Relaxed structures: YLuTa2O8

In YLuTa2O8, one Ta atom in 4 (site 1 of 2) was replaced by Nb, Hf or W. All runs used one cell of 24 atoms, in which the atoms and the lattice relaxed.

Nb substituting for Ta (site 1 of 2) in YLuTa2O8 (C2), 1 in 4, relaxed in r2SCAN (VASP):
24
Lattice="0.1861 -5.4535 3.8128 0.1861 5.4535 3.8128 -6.9837 0 0.0297" pbc="T T T"
O -6.812 -0.35 1.799
Ta -1.653 1.124 1.919
Y -5.148 1.424 1.936
O -3.468 -0.348 2.069
O -6.544 -3.146 2.291
O -3.056 2.311 2.268
O -1.886 -2.287 3.491
O -5.378 3.16 3.51
O -4.955 -5.119 3.692
O -1.442 0.342 3.678
Lu 0.186 -1.422 3.813
Nb -3.306 -1.152 3.828
Lu -3.306 4.025 3.828
Ta 0.186 4.324 3.813
O -1.657 -5.119 3.963
O -5.169 0.342 3.978
O -1.234 3.16 4.145
O -4.725 -2.287 4.164
O -0.067 -3.146 5.364
O -3.556 2.311 5.388
O -3.144 -0.348 5.587
Ta -4.958 1.124 5.736
Y -1.463 1.424 5.719
O 0.201 -0.35 5.856

Nb substituting for Ta (site 1 of 2) in YLuTa2O8 (C2), 1 in 4, relaxed in PBEsol (VASP):
24
Lattice="0.1866 -5.4225 3.8096 0.1866 5.4225 3.8096 -6.9202 0 0.0257" pbc="T T T"
O -6.765 -0.339 1.811
Ta -1.638 1.097 1.917
Y -5.101 1.424 1.931
O -3.419 -0.336 2.049
O -6.483 -3.121 2.29
O -3.027 2.305 2.268
O -1.871 -2.28 3.482
O -5.328 3.134 3.499
O -4.926 -5.097 3.703
O -1.445 0.332 3.692
Lu 0.187 -1.422 3.81
Nb -3.273 -1.124 3.822
Lu -3.273 3.991 3.822
Ta 0.187 4.32 3.81
O -1.621 -5.097 3.942
O -5.102 0.332 3.953
O -1.219 3.134 4.146
O -4.676 -2.28 4.162
O -0.064 -3.121 5.355
O -3.52 2.305 5.377
O -3.128 -0.336 5.596
Ta -4.909 1.097 5.727
Y -1.446 1.424 5.713
O 0.218 -0.339 5.834

Hf substituting for Ta (site 1 of 2) in YLuTa2O8 (C2), 1 in 4, spin-polarized, relaxed in r2SCAN (VASP):
24
Lattice="0.1773 -5.4397 3.8245 0.1773 5.4397 3.8245 -7.008 0 0.0471" pbc="T T T"
O -6.854 -0.364 1.84
Ta -1.697 1.102 1.922
O -3.457 -0.273 2.002
Y -5.181 1.414 1.951
O -3.066 2.36 2.239
O -6.548 -3.146 2.282
O -1.833 -2.354 3.501
O -5.403 3.15 3.531
O -5.053 -5.116 3.736
O -1.503 0.322 3.688
Lu 0.177 -1.457 3.824
Hf -3.327 -1.102 3.848
Lu -3.327 4.051 3.848
Ta 0.177 4.319 3.824
O -1.601 -5.116 3.96
O -5.151 0.322 4.008
O -4.821 -2.354 4.195
O -1.251 3.15 4.165
O -0.105 -3.146 5.414
O -3.588 2.36 5.457
O -3.197 -0.273 5.694
Y -1.473 1.414 5.745
Ta -4.957 1.102 5.774
O 0.2 -0.364 5.856

Hf substituting for Ta (site 1 of 2) in YLuTa2O8 (C2), 1 in 4, spin-polarized, relaxed in PBEsol (VASP):
24
Lattice="0.1759 -5.4079 3.8149 0.1759 5.4079 3.8149 -6.9605 0 0.0473" pbc="T T T"
O -6.82 -0.347 1.845
Ta -1.684 1.086 1.922
Y -5.141 1.416 1.942
O -3.426 -0.266 1.986
O -3.047 2.352 2.244
O -6.508 -3.112 2.268
O -1.817 -2.353 3.491
O -5.364 3.12 3.522
O -5.032 -5.097 3.737
O -1.497 0.319 3.692
Lu 0.176 -1.459 3.815
Hf -3.304 -1.101 3.839
Lu -3.304 4.018 3.839
Ta 0.176 4.307 3.815
O -1.577 -5.097 3.941
O -5.112 0.319 3.985
O -4.792 -2.353 4.186
O -1.245 3.12 4.155
O -0.101 -3.112 5.409
O -3.562 2.352 5.433
O -3.182 -0.266 5.691
Y -1.467 1.416 5.735
O 0.211 -0.347 5.832
Ta -4.925 1.086 5.755

W substituting for Ta (site 1 of 2) in YLuTa2O8 (C2), 1 in 4, spin-polarized, relaxed in r2SCAN (VASP):
24
Lattice="0.1895 -5.4547 3.8246 0.1895 5.4547 3.8246 -6.9598 0 0.0225" pbc="T T T"
O -6.796 -0.343 1.8
Ta -1.639 1.107 1.923
Y -5.124 1.439 1.923
O -3.432 -0.373 2.057
O -6.511 -3.145 2.301
O -3.036 2.29 2.29
O -1.885 -2.261 3.456
O -5.363 3.16 3.513
O -4.934 -5.121 3.703
O -1.452 0.334 3.7
Lu 0.19 -1.426 3.825
W -3.29 -1.083 3.836
Lu -3.29 3.995 3.836
Ta 0.19 4.338 3.825
O -1.646 -5.121 3.969
O -5.128 0.334 3.972
O -4.696 -2.261 4.216
O -1.218 3.16 4.159
O -0.069 -3.145 5.371
O -3.545 2.29 5.382
O -3.149 -0.373 5.615
Ta -4.942 1.107 5.749
Y -1.457 1.439 5.749
O 0.215 -0.343 5.872

W substituting for Ta (site 1 of 2) in YLuTa2O8 (C2), 1 in 4, spin-polarized, relaxed in PBEsol (VASP):
24
Lattice="0.1898 -5.4259 3.8246 0.1898 5.4259 3.8246 -6.8897 0 0.0186" pbc="T T T"
O -6.741 -0.335 1.815
Ta -1.626 1.078 1.927
Y -5.075 1.437 1.924
O -3.375 -0.352 2.042
O -6.44 -3.125 2.309
O -3.003 2.29 2.295
O -1.878 -2.259 3.441
O -5.31 3.136 3.502
O -4.903 -5.099 3.718
O -1.448 0.32 3.719
Lu 0.19 -1.431 3.825
W -3.255 -1.063 3.834
Lu -3.255 3.971 3.834
Ta 0.19 4.34 3.825
O -1.608 -5.099 3.95
O -5.062 0.32 3.949
O -4.632 -2.259 4.227
O -1.2 3.136 4.166
O -0.07 -3.125 5.359
O -3.507 2.29 5.373
O -3.135 -0.352 5.626
Ta -4.884 1.078 5.741
Y -1.435 1.437 5.743
O 0.231 -0.335 5.853
